Relaxed structures: Sc2HfS4

In Sc2HfS4, every S atom was replaced by O, Se or Te. Each began in the structure of Sc2HfS4, and the atoms and the lattice relaxed within its symmetry.

Sc2HfS4 (Cmmm), relaxed in SG4 (VASP):
{"group": "Cmmm", "cell": {"a": 7.292, "b": 10.109, "c": 3.577}, "sites": [["Hf", "2c", 0, 0.5, 0.5], ["S", "4g", 0.2498, 0.5, 0], ["S", "4j", 0, 0.2445, 0.5], ["Sc", "4e", 0.25, 0.25, 0]]}

Sc2HfS4 (Cmmm), relaxed in vdW-DF2 (SIESTA):
{"group": "Cmmm", "cell": {"a": 7.571, "b": 10.533, "c": 3.743}, "sites": [["Hf", "2c", 0, 0.5, 0.5], ["S", "4g", 0.2425, 0.5, 0], ["S", "4j", 0, 0.249, 0.5], ["Sc", "4e", 0.25, 0.25, 0]]}

Sc2HfO4 (Cmmm), relaxed in PBEsol (our DFT code):
{"group": "Cmmm", "cell": {"a": 6.219, "b": 8.722, "c": 3.134}, "sites": [["Hf", "2c", 0, 0.5, 0.5], ["O", "4g", 0.2278, 0.5, 0], ["O", "4j", 0, 0.2539, 0.5], ["Sc", "4e", 0.25, 0.25, 0]]}

Sc2HfSe4 (Cmmm), relaxed in r2SCAN (our DFT code):
{"group": "Cmmm", "cell": {"a": 7.75, "b": 10.72, "c": 3.79}, "sites": [["Hf", "2c", 0, 0.5, 0.5], ["Sc", "4e", 0.25, 0.25, 0], ["Se", "4g", 0.2485, 0.5, 0], ["Se", "4j", 0, 0.2452, 0.5]]}

Sc2HfTe4 (Cmmm), relaxed in PBEsol (our DFT code):
{"group": "Cmmm", "cell": {"a": 8.261, "b": 11.352, "c": 3.983}, "sites": [["Hf", "2c", 0, 0.5, 0.5], ["Sc", "4e", 0.25, 0.25, 0], ["Te", "4g", 0.2444, 0, 0], ["Te", "4j", 0, 0.2411, 0.5]]}

Sc2HfTe4 (Cmmm), relaxed in SG4 (VASP):
{"group": "Cmmm", "cell": {"a": 8.25, "b": 11.32, "c": 3.965}, "sites": [["Hf", "2c", 0, 0.5, 0.5], ["Sc", "4e", 0.25, 0.25, 0], ["Te", "4g", 0.2429, 0, 0], ["Te", "4j", 0, 0.2399, 0.5]]}

Sc2HfTe4 (Cmmm), relaxed in HSE06 (our DFT code):
{"group": "Cmmm", "cell": {"a": 8.355, "b": 11.476, "c": 4.035}, "sites": [["Hf", "2c", 0, 0.5, 0.5], ["Sc", "4e", 0.25, 0.25, 0], ["Te", "4g", 0.248, 0, 0], ["Te", "4j", 0, 0.2429, 0.5]]}

Sc2HfTe4 (Cmmm), relaxed in vdW-DF2 (SIESTA):
{"group": "Cmmm", "cell": {"a": 8.653, "b": 11.956, "c": 4.221}, "sites": [["Hf", "2c", 0, 0.5, 0.5], ["Sc", "4e", 0.25, 0.25, 0], ["Te", "4g", 0.2467, 0.5, 0], ["Te", "4j", 0, 0.2468, 0.5]]}

Sc2HfSe4 (Cmmm), held on the lattice of Sc2HfS4, relaxed in r2SCAN (our DFT code):
{"group": "Cmmm", "cell": {"a": 7.386, "b": 10.269, "c": 3.638}, "sites": [["Hf", "2c", 0, 0.5, 0.5], ["Sc", "4e", 0.25, 0.25, 0], ["Se", "4g", 0.2378, 0, 0], ["Se", "4j", 0, 0.2382, 0.5]]}

Sc2HfSe4 (Cmmm), held on the lattice of Sc2HfS4, relaxed in PBEsol (our DFT code):
{"group": "Cmmm", "cell": {"a": 7.295, "b": 10.126, "c": 3.586}, "sites": [["Hf", "2c", 0, 0.5, 0.5], ["Sc", "4e", 0.25, 0.25, 0], ["Se", "4g", 0.2328, 0, 0], ["Se", "4j", 0, 0.2349, 0.5]]}
